Computed properties of VCrPd2 (P4/mmm)

VCrPd2 was modelled from VPt (P4/mmm) by replacing 50% of the V by Cr in an ordered pattern, then replacing Pt by Pd.

Our DFT code relaxed the cell in r2SCAN, with our DFT code's soft PAW datasets, plane waves to 500 eV, Gaussian smearing of 0.1 eV. A copy was also relaxed with the machine-learned potential SevenNet-0.

Computing times, on virtual CPUs of a shared AMD EPYC server
Method | k-points | One run
r2SCAN (our DFT code) | 10×10×10 | 79 s on 1 CPU
r2SCAN (our DFT code, second run) | 10×10×10 | 40 s on 1 CPU
SevenNet-0 | n/a | under 1 s on 1 CPU
PBEsol+DMFT (w2dynamics) | 16×16×16 | not given
One run is the wall time to compute the 4-atom cell from scratch, at fixed geometry with those k-points, plus any analysis of its bands, orbitals and charges, which differs between methods. DMFT's k-points and times are for primitive cells, which can have fewer atoms, and one run covers its bands and all the iterations of its loop.

r2SCAN tends to overstate a metal's moments. Bulk VCrPd2 was computed with parallel spins. At its relaxed geometry under PBEsol, the lower of two antiparallel starts ends about 45 meV per magnetic atom higher, and no other order was tried. That test may not hold for r2SCAN, which finds much larger moments.

Property | Method and value
Formation energy (eV/atom) | SevenNet-0 gives −0.077
Volume per atom (Å³) | SevenNet-0 gives 14.08
Bulk modulus (GPa) | SevenNet-0 gives 175

r2SCAN-L in the program VASP has no result, as it failed a test of convergence. The hybrid HSE06 in our DFT code has no result, as its electronic state failed the program's own checks. Dynamical mean-field theory (PBEsol+DMFT in w2dynamics; U = 4.5 eV and J = 0.7 eV on Cr d; U = 5.1 eV and J = 0.7 eV on Pd d; U = 4.9 eV and J = 0.64 eV on V d) describes the paramagnet at 600 K. Such results depend on U and J. The paramagnet is a bad metal, in which d electrons of Cr scatter too strongly to form quasiparticles, so it has no mass enhancement. It has unscreened d moments of up to 3.7 μB.

At 0 K, PBEsol in our DFT code finds no imaginary vibration at the zone centre, though SevenNet-0 finds it unstable, with imaginary vibration in a supercell of 32 atoms (down to 94i cm⁻¹).

The crystal is tetragonal (P4/mmm). Its primitive cell in extended XYZ format, in Å:
4
Lattice="2.7641 -2.7641 0 2.7641 2.7641 0 0 0 3.7932" pbc="T T T"
Cr 0 0 0
V 2.764 0 0
Pd 1.382 1.382 1.897
Pd 1.382 -1.382 1.897